Computed properties of Ta6Ir5Ru3Al2 (I4mm)

Ta6Ir5Ru3Al2 was derived from Ta3Ru4Al (P4/mmm) by replacing 62.5% of the Ru by Ir in an ordered pattern.

Structure relaxed by r2SCAN in the program VASP. Relaxed separately: PBEsol (Quantum ESPRESSO), the machine-learned potential PET-OMat-S and TM (VASP).

Computing times, on virtual CPUs of a shared Intel Xeon server
Method | k-points | One run
r2SCAN (VASP) | 7×7×7 | not given
PBEsol (Quantum ESPRESSO) | 7×7×7 | 11 min on 16 CPUs
rSCAN (VASP) | 7×7×7 | not given
TM (VASP) | 7×7×7 | not given
PET-OMat-S | n/a | under 1 s on 1 CPU
One run is the wall time to compute the 16-atom cell from scratch, at fixed geometry with those k-points, plus any analysis of its bands, orbitals and charges, which differs between methods.

A machine-learned potential finds that this structure, once disturbed, distorts and gains at least 8 meV per atom. TM is Tao and Mo's meta-GGA, which comes from an expansion of the density matrix. The density of states is a broadened average over interpolated bands, and can be 20% or more from the value at the Fermi level itself.

Property | r2SCAN | PBEsol | PET-OMat-S | TM
Formation energy (eV/atom) | −0.657 | −0.575 | −0.598 | −0.575
Volume per atom (Å³) | 15.28 | 15.02 | 15.51 | 15.13
Bulk modulus (GPa) | n/a | n/a | 244 | n/a
Density of states within 0.4 eV of E_F (states/eV per atom) | 0.65 | 0.70 | n/a | 0.69

It has no band gap in r2SCAN, and the states at the Fermi level are mainly Ta d and Ir d.

At 0 K, PET-OMat-S finds it unstable, with imaginary vibration in a supercell of 64 atoms (down to 49i cm⁻¹).

The crystal is tetragonal (I4mm). Its primitive cell in POSCAR format:
Ta6Ir5Ru3Al2
1.0
-2.9535 2.9535 0
-2.9535 -2.9535 0
2.9535 0 14.011
Al Ir Ru Ta
2 5 3 6
Direct
0.2505 0.2505 0.5011
0.7505 0.7505 0.5011
0.0648 0.5648 0.1295
0.5664 0.0664 0.1328
0.4329 0.9329 0.8658
0.1967 0.6967 0.3933
0.8049 0.3049 0.6099
0.9324 0.4324 0.8649
0.6947 0.1947 0.3894
0.307 0.807 0.614
0.9985 0.9985 0.9969
0.4985 0.4985 0.9969
0.1329 0.1329 0.2657
0.6329 0.6329 0.2657
0.3682 0.3682 0.7365
0.8682 0.8682 0.7365